In2SeS (P21/m)

The starting structure is that of InSe (C2/m), with 1/2 of the Se replaced by S in one ordered arrangement.

We optimised the atoms and lattice with plane-wave PBE+D3(BJ) in VASP, keeping the symmetry. We then ran G0W0@PBE (VASP) on the result. For comparison we relaxed it with the machine-learned potential PET-OMAD-S+D3(BJ).

Computing times, on virtual CPUs of a shared server
Method | k-points | One run
PBE+D3(BJ) (VASP) | 6×6×2 | not given
r2SCAN+D3(BJ) (GPAW) | 6×6×2 | 3.5 min on 8 CPUs
HSE06@PBE (GPAW) | 3×4×1 | 71 s on 2 CPUs
G0W0@PBE (VASP) | 3×3×1 | not given
PET-OMAD-S+D3(BJ) | n/a | under 1 s on 1 CPU
One run is the wall time to compute the 8-atom cell from scratch, at fixed geometry with those k-points, plus any analysis of its bands, orbitals and charges, which differs between methods.

The G0W0@PBE k-mesh misses a band edge, which was reached by a step of 0.32 eV along the PBE+D3(BJ) bands. The formation energy's elemental references include the S8 molecule.

The crystal is monoclinic (P21/m). Its primitive cell in fractional coordinates:
a, b, c = 4.41, 4.056, 10.999 Å; α, β, γ = 90°, 91.07°, 90°
S 0.7439 0.75 0.0932
S 0.2561 0.25 0.9068
Se 0.7714 0.75 0.4012
Se 0.2286 0.25 0.5988
In 0.8926 0.75 0.8701
In 0.6273 0.75 0.6378
In 0.3727 0.25 0.3622
In 0.1074 0.25 0.1299

At 0 K, PBE+D3(BJ) finds no imaginary vibration at the zone centre.

Band gap (eV): PBE+D3(BJ) gives 0.67, G0W0@PBE gives 1.21
Formation energy (eV/atom): PBE+D3(BJ) gives −0.533, PET-OMAD-S+D3(BJ) gives −0.539
Volume per atom (Å³): PBE+D3(BJ) gives 24.59, PET-OMAD-S+D3(BJ) gives 22.60
Bulk modulus (GPa): PBE+D3(BJ) gives 33, PET-OMAD-S+D3(BJ) gives 50

In PBE+D3(BJ) the gap is indirect; the valence edge is mainly Se p and S p. PBEsol+D3(BJ) in the program GPAW disagrees on the band gap, giving 0.22 eV. Local-orbital LDA in the program SIESTA disagrees on the band gap, giving 0.24 eV.